Relaxed structures: HfO2

In HfO2, every Hf atom was replaced by Zr or W. Each began in the structure of HfO2, and the atoms and the lattice relaxed within its symmetry.

WO2 (P21/c), held on the lattice of HfO2, relaxed in PBE:
{"group": "P2_1/c", "cell": {"a": 5.161, "b": 5.212, "c": 5.353, "beta": 99.66}, "sites": [["O", "4e", 0.067, 0.1661, 0.858], ["O", "4e", 0.4492, 0.7436, 0.9973], ["W", "4e", 0.2755, 0.0488, 0.1968]]}
